Relaxed structures: NdSF

In NdSF, every Nd atom was replaced by Y, La or Ce. Each began in the structure of NdSF, and the atoms and the lattice relaxed within its symmetry.

YSF (P4/nmm), relaxed in PBEsol (VASP):
{"group": "P4/nmm", "origin": 2, "cell": {"a": 3.734, "c": 6.772}, "sites": [["F", "2a", 0.25, 0.75, 0], ["S", "2c", 0.25, 0.25, 0.3573], ["Y", "2c", 0.25, 0.25, 0.7727]]}

LaSF (P4/nmm), relaxed in PBEsol (VASP):
{"group": "P4/nmm", "origin": 2, "cell": {"a": 4.001, "c": 6.899}, "sites": [["F", "2a", 0.25, 0.75, 0], ["La", "2c", 0.25, 0.25, 0.7696], ["S", "2c", 0.25, 0.25, 0.35]]}

CeSF (P4/nmm), spin-polarized, relaxed in PBEsol (VASP):
{"group": "P4/nmm", "origin": 2, "cell": {"a": 3.882, "c": 6.896}, "sites": [["Ce", "2c", 0.25, 0.25, 0.7649], ["F", "2a", 0.25, 0.75, 0], ["S", "2c", 0.25, 0.25, 0.3523]]}

CeSF (P4/nmm), spin-polarized, relaxed in r2SCAN (VASP):
{"group": "P4/nmm", "origin": 2, "cell": {"a": 3.971, "c": 6.969}, "sites": [["Ce", "2c", 0.25, 0.25, 0.7691], ["F", "2a", 0.25, 0.75, 0], ["S", "2c", 0.25, 0.25, 0.3503]]}

YSF (P4/nmm), held on the lattice of NdSF, relaxed in PBEsol (VASP):
{"group": "P4/nmm", "origin": 2, "cell": {"a": 3.89, "c": 6.799}, "sites": [["F", "2a", 0.25, 0.75, 0], ["S", "2c", 0.25, 0.25, 0.3542], ["Y", "2c", 0.25, 0.25, 0.7718]]}

YSF (P4/nmm), held on the lattice of NdSF, relaxed in r2SCAN (VASP):
{"group": "P4/nmm", "origin": 2, "cell": {"a": 3.943, "c": 6.858}, "sites": [["F", "2a", 0.25, 0.75, 0], ["S", "2c", 0.25, 0.25, 0.3517], ["Y", "2c", 0.25, 0.25, 0.7718]]}
